Relaxed structures: CaScSb

In CaScSb, every Sc atom was replaced by Y, Zr or Hf. Each began in the structure of CaScSb, and the atoms and the lattice relaxed within its symmetry.

CaScSb (P4/nmm), relaxed in optB88-vdW (VASP):
{"group": "P4/nmm", "origin": 2, "cell": {"a": 4.439, "c": 8.185}, "sites": [["Ca", "2c", 0.25, 0.25, 0.6559], ["Sb", "2c", 0.25, 0.25, 0.2566], ["Sc", "2a", 0.25, 0.75, 0]]}

CaYSb (P4/nmm), relaxed in PBEsol (our DFT code):
{"group": "P4/nmm", "origin": 2, "cell": {"a": 4.545, "c": 8.416}, "sites": [["Ca", "2c", 0.25, 0.25, 0.6504], ["Sb", "2c", 0.25, 0.25, 0.2688], ["Y", "2a", 0.25, 0.75, 0]]}

CaHfSb (P4/nmm), relaxed in optB88-vdW (VASP):
{"group": "P4/nmm", "origin": 2, "cell": {"a": 4.337, "c": 8.301}, "sites": [["Ca", "2c", 0.25, 0.25, 0.6574], ["Hf", "2a", 0.25, 0.75, 0], ["Sb", "2c", 0.25, 0.25, 0.2611]]}

CaYSb (P4/nmm), held on the lattice of CaScSb, relaxed in r2SCAN (our DFT code):
{"group": "P4/nmm", "origin": 2, "cell": {"a": 4.455, "c": 8.217}, "sites": [["Ca", "2c", 0.25, 0.25, 0.6498], ["Sb", "2c", 0.25, 0.25, 0.2741], ["Y", "2a", 0.25, 0.75, 0]]}

CaYSb (P4/nmm), held on the lattice of CaScSb, relaxed in PBEsol (our DFT code):
{"group": "P4/nmm", "origin": 2, "cell": {"a": 4.411, "c": 8.117}, "sites": [["Ca", "2c", 0.25, 0.25, 0.6491], ["Sb", "2c", 0.25, 0.25, 0.2733], ["Y", "2a", 0.25, 0.75, 0]]}
